Relaxed structures: ScAg5

In ScAg5, every Sc atom was replaced by Mg, Y or Lu. Each began in the structure of ScAg5, and the atoms and the lattice relaxed within its symmetry.

ScAg5 (C2/m), relaxed in HISS+SOC:
{"group": "C2/m", "cell": {"a": 9.411, "b": 4.055, "c": 6.043, "beta": 107.9}, "sites": [["Ag", "2c", 0, 0, 0.5], ["Ag", "4i", 0.167, 0.5, 0.8315], ["Ag", "4i", 0.1671, 0.5, 0.3369], ["Sc", "2a", 0, 0, 0]]}

MgAg5 (C2/m), relaxed in PBEsol:
{"group": "C2/m", "cell": {"a": 9.098, "b": 4.096, "c": 5.726, "beta": 108.67}, "sites": [["Ag", "2c", 0, 0, 0.5], ["Ag", "4i", 0.1663, 0.5, 0.8324], ["Ag", "4i", 0.1668, 0.5, 0.3332], ["Mg", "2a", 0, 0, 0]]}

MgAg5 (C2/m), relaxed in HISS+SOC:
{"group": "C2/m", "cell": {"a": 9.281, "b": 4.174, "c": 5.841, "beta": 109.05}, "sites": [["Ag", "2c", 0, 0, 0.5], ["Ag", "4i", 0.1663, 0.5, 0.8328], ["Ag", "4i", 0.1668, 0.5, 0.3332], ["Mg", "2a", 0, 0, 0]]}

YAg5 (C2/m), relaxed in PBEsol (doubtful: it relaxed to a cell whose proportions differ from the given one's by over 8%):
{"group": "C2/m", "cell": {"a": 9.275, "b": 4.241, "c": 5.886, "beta": 106.97}, "sites": [["Ag", "2c", 0, 0, 0.5], ["Ag", "4i", 0.163, 0.5, 0.8202], ["Ag", "4i", 0.1738, 0.5, 0.341], ["Y", "2a", 0, 0, 0]]}

YAg5 (C2/m), relaxed in HISS+SOC:
{"group": "C2/m", "cell": {"a": 9.504, "b": 4.285, "c": 6.048, "beta": 107.04}, "sites": [["Ag", "2c", 0, 0, 0.5], ["Ag", "4i", 0.1641, 0.5, 0.8202], ["Ag", "4i", 0.1746, 0.5, 0.3434], ["Y", "2a", 0, 0, 0]]}

LuAg5 (C2/m), relaxed in PBEsol:
{"group": "C2/m", "cell": {"a": 9.319, "b": 4.146, "c": 5.874, "beta": 108.07}, "sites": [["Ag", "2c", 0, 0, 0.5], ["Ag", "4i", 0.1654, 0.5, 0.827], ["Ag", "4i", 0.1706, 0.5, 0.3402], ["Lu", "2a", 0, 0, 0]]}

LuAg5 (C2/m), relaxed in HSE06:
{"group": "C2/m", "cell": {"a": 9.537, "b": 4.198, "c": 6.044, "beta": 108.02}, "sites": [["Ag", "2c", 0, 0, 0.5], ["Ag", "4i", 0.1657, 0.5, 0.826], ["Ag", "4i", 0.1713, 0.5, 0.3418], ["Lu", "2a", 0, 0, 0]]}

LuAg5 (C2/m), relaxed in HISS+SOC:
{"group": "C2/m", "cell": {"a": 9.564, "b": 4.152, "c": 6.092, "beta": 108.16}, "sites": [["Ag", "2c", 0, 0, 0.5], ["Ag", "4i", 0.1666, 0.5, 0.8253], ["Ag", "4i", 0.1709, 0.5, 0.3427], ["Lu", "2a", 0, 0, 0]]}

YAg5 (C2/m), held on the lattice of ScAg5, relaxed in r2SCAN:
{"group": "C2/m", "cell": {"a": 9.34, "b": 4.03, "c": 5.991, "beta": 107.86}, "sites": [["Ag", "2c", 0, 0, 0.5], ["Ag", "4i", 0.1668, 0.5, 0.8222], ["Ag", "4i", 0.1714, 0.5, 0.345], ["Y", "2a", 0, 0, 0]]}

YAg5 (C2/m), held on the lattice of ScAg5, relaxed in PBEsol:
{"group": "C2/m", "cell": {"a": 9.183, "b": 4.065, "c": 5.826, "beta": 107.84}, "sites": [["Ag", "2c", 0, 0, 0.5], ["Ag", "4i", 0.1655, 0.5, 0.8239], ["Ag", "4i", 0.1721, 0.5, 0.3425], ["Y", "2a", 0, 0, 0]]}

YAg5 (C2/m), held on the lattice of ScAg5, relaxed in HISS+SOC:
{"group": "C2/m", "cell": {"a": 9.41, "b": 4.056, "c": 6.041, "beta": 107.89}, "sites": [["Ag", "2c", 0, 0, 0.5], ["Ag", "4i", 0.1673, 0.5, 0.8226], ["Ag", "4i", 0.1718, 0.5, 0.3456], ["Y", "2a", 0, 0, 0]]}
